Relaxed structures: BaSb2

Films of BaSb2 with (010) faces were cut to different thicknesses. Each has the bulk's composition, and bare surfaces. The in-plane lattice was held at the bulk's, and all atoms relaxed.

BaSb2 (C2/m), relaxed in PBE (VASP):
{"group": "C2/m", "cell": {"a": 9.279, "b": 4.967, "c": 4.882, "beta": 93.37}, "sites": [["Ba", "2a", 0, 0, 0], ["Sb", "4i", 0.1608, 0.5, 0.5473]]}

The (010) surface of BaSb2 (C2/m), 5.1 Å film, relaxed in PBE (VASP):
6
Lattice="4.8338 -0.0005 0 -0.0385 9.0044 0 0 0 15.5724" pbc="T T F"
Sb 2.408 1.662 6.527
Sb 2.387 7.342 6.527
Ba -0.019 4.502 6.913
Ba 0 0 8.659
Sb 2.406 2.84 9.046
Sb 2.389 6.164 9.046

The (010) surface of BaSb2 (C2/m), 7.7 Å film, relaxed in PBE (VASP):
9
Lattice="4.8338 -0.0005 0 -0.0385 9.0044 0 0 0 18.1448" pbc="T T F"
Sb 2.399 1.478 6.56
Sb 2.396 7.526 6.56
Ba -0.019 4.502 6.888
Ba 0 0 9.072
Sb 2.414 2.849 9.072
Sb 2.381 6.155 9.072
Ba -0.019 4.502 11.257
Sb 2.399 1.478 11.585
Sb 2.396 7.526 11.585

The (010) surface of BaSb2 (C2/m), 10.3 Å film, relaxed in PBE (VASP):
12
Lattice="4.8338 -0.0005 0 -0.0385 9.0044 0 0 0 20.7171" pbc="T T F"
Sb 2.407 1.595 6.548
Sb 2.388 7.409 6.548
Ba -0.019 4.502 6.746
Ba 0 0 8.853
Sb 2.403 2.998 8.984
Sb 2.392 6.006 8.984
Sb 2.411 1.504 11.733
Sb 2.384 7.5 11.733
Ba -0.019 4.502 11.864
Ba 0 0 13.971
Sb 2.407 2.907 14.169
Sb 2.388 6.097 14.169

The (010) surface of BaSb2 (C2/m), 12.9 Å film, relaxed in PBE (VASP):
15
Lattice="4.8338 -0.0005 0 -0.0385 9.0044 0 0 0 23.2895" pbc="T T F"
Sb 2.513 1.464 6.405
Sb 2.283 7.54 6.405
Ba -0.019 4.502 6.879
Ba 0 0 8.919
Sb 2.335 2.793 8.917
Sb 2.46 6.211 8.917
Sb 2.549 1.49 11.645
Ba -0.019 4.502 11.645
Sb 2.247 7.514 11.645
Ba 0 0 14.37
Sb 2.335 2.793 14.372
Sb 2.46 6.211 14.372
Ba -0.019 4.502 16.411
Sb 2.513 1.464 16.884
Sb 2.283 7.54 16.884
